Relaxed structures: Ru3IrCu2Al6

One point defect at a time was put into Ru3IrCu2Al6: Al vacancy (next to 6 Al and 8 Ru); Ir vacancy. The perfect cell has 48 atoms. Its lattice was held, and the atoms relaxed.

Ru3IrCu2Al6 (P4/mmm), relaxed in r2SCAN:
{"group": "P4/mmm", "cell": {"a": 3.004, "c": 17.549}, "sites": [["Al", "2g", 0, 0, 0.0835], ["Al", "2g", 0, 0, 0.2463], ["Al", "2g", 0, 0, 0.4144], ["Cu", "2h", 0.5, 0.5, 0.3319], ["Ir", "1d", 0.5, 0.5, 0.5], ["Ru", "1c", 0.5, 0.5, 0], ["Ru", "2h", 0.5, 0.5, 0.1703]]}

Ru3IrCu2Al6 (P4/mmm), relaxed in PBEsol:
{"group": "P4/mmm", "cell": {"a": 3.001, "c": 17.496}, "sites": [["Al", "2g", 0, 0, 0.0835], ["Al", "2g", 0, 0, 0.2467], ["Al", "2g", 0, 0, 0.4143], ["Cu", "2h", 0.5, 0.5, 0.3319], ["Ir", "1d", 0.5, 0.5, 0.5], ["Ru", "1c", 0.5, 0.5, 0], ["Ru", "2h", 0.5, 0.5, 0.1702]]}

A neutral Al vacancy (next to 6 Al and 8 Ru) in Ru3IrCu2Al6 (P4/mmm), 48-atom cell, relaxed in r2SCAN:
{"group": "I4mm", "cell": {"a": 6.008, "c": 35.098}, "sites": [["Al", "2a", 0, 0, 0.0397], ["Al", "2a", 0, 0, 0.1228], ["Al", "2a", 0, 0, 0.2072], ["Al", "2a", 0, 0, 0.2932], ["Al", "2a", 0, 0, 0.3778], ["Al", "2a", 0, 0, 0.5419], ["Al", "2a", 0, 0, 0.6223], ["Al", "2a", 0, 0, 0.7073], ["Al", "2a", 0, 0, 0.7931], ["Al", "2a", 0, 0, 0.8789], ["Al", "2a", 0, 0, 0.959], ["Al", "4b", 0, 0.5, 0.0412], ["Al", "4b", 0, 0.5, 0.1226], ["Al", "4b", 0, 0.5, 0.2073], ["Al", "4b", 0, 0.5, 0.2931], ["Al", "4b", 0, 0.5, 0.3775], ["Al", "4b", 0, 0.5, 0.4581], ["Cu", "8c", 0.2485, 0.2485, 0.8347], ["Cu", "8c", 0.2492, 0.2492, 0.6656], ["Ir", "8c", 0.25, 0.25, 0.2503], ["Ru", "8c", 0.2439, 0.2439, 0.4988], ["Ru", "8c", 0.2481, 0.2481, 0.4161], ["Ru", "8c", 0.2487, 0.2487, 0.0843]]}

A neutral Al vacancy (next to 6 Al and 8 Ru) in Ru3IrCu2Al6 (P4/mmm), 48-atom cell, relaxed in PBEsol:
{"group": "I4mm", "cell": {"a": 6.001, "c": 34.992}, "sites": [["Al", "2a", 0, 0, 0.0395], ["Al", "2a", 0, 0, 0.123], ["Al", "2a", 0, 0, 0.2071], ["Al", "2a", 0, 0, 0.2934], ["Al", "2a", 0, 0, 0.3778], ["Al", "2a", 0, 0, 0.5417], ["Al", "2a", 0, 0, 0.6224], ["Al", "2a", 0, 0, 0.7073], ["Al", "2a", 0, 0, 0.7932], ["Al", "2a", 0, 0, 0.8788], ["Al", "2a", 0, 0, 0.959], ["Al", "4b", 0, 0.5, 0.0411], ["Al", "4b", 0, 0.5, 0.1227], ["Al", "4b", 0, 0.5, 0.2072], ["Al", "4b", 0, 0.5, 0.2932], ["Al", "4b", 0, 0.5, 0.3774], ["Al", "4b", 0, 0.5, 0.4581], ["Cu", "8c", 0.2485, 0.2485, 0.8347], ["Cu", "8c", 0.2491, 0.2491, 0.6655], ["Ir", "8c", 0.2499, 0.2499, 0.2503], ["Ru", "8c", 0.2436, 0.2436, 0.4987], ["Ru", "8c", 0.2478, 0.2478, 0.4163], ["Ru", "8c", 0.2487, 0.2487, 0.0842]]}

A neutral Ir vacancy in Ru3IrCu2Al6 (P4/mmm), 48-atom cell, relaxed in r2SCAN:
{"group": "I4/mmm", "cell": {"a": 6.008, "c": 35.098}, "sites": [["Al", "16m", 0.2393, 0.2393, 0.4595], ["Al", "16m", 0.2485, 0.2485, 0.1263], ["Al", "16m", 0.2489, 0.2489, 0.292], ["Cu", "4e", 0, 0, 0.0813], ["Cu", "4e", 0, 0, 0.4149], ["Cu", "8g", 0, 0.5, 0.0826], ["Ir", "2a", 0, 0, 0], ["Ir", "4c", 0, 0.5, 0], ["Ru", "4d", 0, 0.5, 0.25], ["Ru", "4e", 0, 0, 0.1645], ["Ru", "4e", 0, 0, 0.2497], ["Ru", "4e", 0, 0, 0.336], ["Ru", "8g", 0, 0.5, 0.164]]}

A neutral Ir vacancy in Ru3IrCu2Al6 (P4/mmm), 48-atom cell, relaxed in PBEsol:
{"group": "I4/mmm", "cell": {"a": 6.001, "c": 34.992}, "sites": [["Al", "16m", 0.2389, 0.2389, 0.4594], ["Al", "16m", 0.2482, 0.2482, 0.126], ["Al", "16m", 0.2488, 0.2488, 0.2921], ["Cu", "4e", 0, 0, 0.0811], ["Cu", "4e", 0, 0, 0.4148], ["Cu", "8g", 0, 0.5, 0.0826], ["Ir", "2a", 0, 0, 0], ["Ir", "4c", 0, 0.5, 0], ["Ru", "4d", 0, 0.5, 0.25], ["Ru", "4e", 0, 0, 0.1646], ["Ru", "4e", 0, 0, 0.2496], ["Ru", "4e", 0, 0, 0.336], ["Ru", "8g", 0, 0.5, 0.1641]]}
